Relaxed structures: Mn5NiSnGe

A uniaxial stress strained Mn5NiSnGe along [001]. Positive strain is tensile. Indices refer to the conventional cell of the ordered crystal (Amm2). On the hexagonal axes of the simpler crystal in which Mn and Ni aren't told apart, [001] is of the type <10-10>. The atoms and the rest of the lattice relaxed, so that the only stress is the imposed one.

Mn5NiSnGe (Amm2), -0.5% uniaxial strain along [001], spin-polarized, relaxed in PBE (VASP):
{"group": "Amm2", "cell": {"a": 4.213, "b": 5.34, "c": 9.169}, "sites": [["Ge", "2b", 0.5, 0, 0.3352], ["Mn", "2a", 0, 0, 0.1653], ["Mn", "4d", 0, 0.2416, 0.9235], ["Mn", "4e", 0.5, 0.2214, 0.0751], ["Ni", "2b", 0.5, 0, 0.8332], ["Sn", "2a", 0, 0, 0.6691]]}

Mn5NiSnGe (Amm2), -1% uniaxial strain along [001], spin-polarized, relaxed in PBE (VASP):
{"group": "Amm2", "cell": {"a": 4.217, "b": 5.35, "c": 9.123}, "sites": [["Ge", "2b", 0.5, 0, 0.3356], ["Mn", "2a", 0, 0, 0.1653], ["Mn", "4d", 0, 0.2415, 0.9231], ["Mn", "4e", 0.5, 0.2213, 0.0756], ["Ni", "2b", 0.5, 0, 0.8331], ["Sn", "2a", 0, 0, 0.6687]]}

Mn5NiSnGe (Amm2), -1.5% uniaxial strain along [001], spin-polarized, relaxed in PBE (VASP):
{"group": "Amm2", "cell": {"a": 4.222, "b": 5.361, "c": 9.077}, "sites": [["Ge", "2b", 0.5, 0, 0.336], ["Mn", "2a", 0, 0, 0.1651], ["Mn", "4d", 0, 0.2413, 0.9227], ["Mn", "4e", 0.5, 0.2213, 0.0761], ["Ni", "2b", 0.5, 0, 0.833], ["Sn", "2a", 0, 0, 0.6682]]}

Mn5NiSnGe (Amm2), -1.5% uniaxial strain along [001], other dimensions held, spin-polarized, relaxed in PBE (VASP):
{"group": "Amm2", "cell": {"a": 4.208, "b": 5.331, "c": 9.077}, "sites": [["Ge", "2b", 0.5, 0, 0.3356], ["Mn", "2a", 0, 0, 0.1655], ["Mn", "4d", 0, 0.2415, 0.923], ["Mn", "4e", 0.5, 0.2219, 0.0757], ["Ni", "2b", 0.5, 0, 0.8329], ["Sn", "2a", 0, 0, 0.6686]]}
